Monoclinic SnSiGe4C6 from first principles

This crystal was derived from SnSi5C6 (Cm; itself made from SiC by substitution) by replacing 80% of the Si by Ge in an ordered pattern.

Method
Structure relaxed by r2SCAN in the program VASP. Relaxed separately: PBEsol (GPAW) and the machine-learned potential PET-OMAD-S.

Computing times, on virtual CPUs of a shared Intel Xeon server
Method | k-points | One run
r2SCAN (VASP) | 8×5×8 | not given
r2SCAN (GPAW) | 8×5×8 | 8.5 min on 8 CPUs
PBEsol (GPAW) | 8×5×8 | 3.3 min on 6 CPUs
SCAN (VASP) | 8×5×8 | not given
PET-OMAD-S | n/a | under 1 s on 1 CPU
One run is the wall time to compute the 12-atom cell from scratch, at fixed geometry with those k-points, plus any analysis of its bands, orbitals and charges, which differs between methods.

The formation energy's elemental references include diamond-cubic C.

Properties
Property | Method and value
Band gap (eV) | r2SCAN gives 1.54, PBEsol gives 1.17
Formation energy (eV/atom) | r2SCAN gives 0.328, PBEsol gives 0.388, PET-OMAD-S gives 0.383
Volume per atom (Å³) | r2SCAN gives 12.34, PBEsol gives 12.36, PET-OMAD-S gives 12.28
Bulk modulus (GPa) | PET-OMAD-S gives 172

In r2SCAN the gap is indirect; the valence edge is mainly C p. The tight-binding model GFN1-xTB disagrees on the band gap, giving 2.27 eV.

Stability
At 0 K, PET-OMAD-S finds no imaginary vibration in a supercell of 24 atoms. In r2SCAN it is unstable against its elements.

Structure
The crystal is monoclinic (Cm). Its primitive cell in extended XYZ format, in Å:
12
Lattice="0 -3.264 0 -1.8888 0 5.3372 -6.6086 1.632 -5.3364" pbc="T T T"
C -6.529 -1.632 -5.205
C -7.436 0 -2.735
C -5.738 0 0.025
C -4.715 -1.632 -2.718
C -2.829 -1.632 -0.003
C -3.893 0 2.63
Ge -5.638 0 -2.018
Ge -2.882 -1.632 -2.016
Ge -3.814 0 0.651
Ge -0.905 -1.632 0.683
Si -6.607 -1.632 0.693
Sn -1.885 0 3.347